Relaxed structures: YSc2S3

In YSc2S3, every S atom was replaced by O, Se or Te. Each began in the structure of YSc2S3, and the atoms and the lattice relaxed within its symmetry.

YSc2S3 (P-3m1), relaxed in r2SCAN (VASP):
{"group": "P-3m1", "cell": {"a": 3.762, "c": 9.23}, "sites": [["S", "1b", 0, 0, 0.5], ["S", "2d", "1/3", "2/3", 0.8191], ["Sc", "2d", "1/3", "2/3", 0.3394], ["Y", "1a", 0, 0, 0]]}

YSc2O3 (P-3m1), relaxed in PBEsol (VASP):
{"group": "P-3m1", "cell": {"a": 3.183, "c": 7.987}, "sites": [["O", "1b", 0, 0, 0.5], ["O", "2d", "1/3", "2/3", 0.8064], ["Sc", "2d", "1/3", "2/3", 0.3403], ["Y", "1a", 0, 0, 0]]}

YSc2Se3 (P-3m1), relaxed in PBEsol (VASP):
{"group": "P-3m1", "cell": {"a": 3.884, "c": 9.552}, "sites": [["Sc", "2d", "1/3", "2/3", 0.3395], ["Se", "1b", 0, 0, 0.5], ["Se", "2d", "1/3", "2/3", 0.8188], ["Y", "1a", 0, 0, 0]]}

YSc2Te3 (P-3m1), unstable to distortion according to a learned potential, relaxed in PBEsol (VASP):
{"group": "P-3m1", "cell": {"a": 4.165, "c": 10.257}, "sites": [["Sc", "2d", "1/3", "2/3", 0.3395], ["Te", "1b", 0, 0, 0.5], ["Te", "2d", "1/3", "2/3", 0.8196], ["Y", "1a", 0, 0, 0]]}

YSc2Se3 (P-3m1), held on the lattice of YSc2S3, relaxed in r2SCAN (VASP):
{"group": "P-3m1", "cell": {"a": 3.762, "c": 9.231}, "sites": [["Sc", "2d", "1/3", "2/3", 0.34], ["Se", "1b", 0, 0, 0.5], ["Se", "2d", "1/3", "2/3", 0.8184], ["Y", "1a", 0, 0, 0]]}

YSc2Se3 (P-3m1), held on the lattice of YSc2S3, relaxed in PBEsol (VASP):
{"group": "P-3m1", "cell": {"a": 3.714, "c": 9.122}, "sites": [["Sc", "2d", "1/3", "2/3", 0.3403], ["Se", "1b", 0, 0, 0.5], ["Se", "2d", "1/3", "2/3", 0.8178], ["Y", "1a", 0, 0, 0]]}
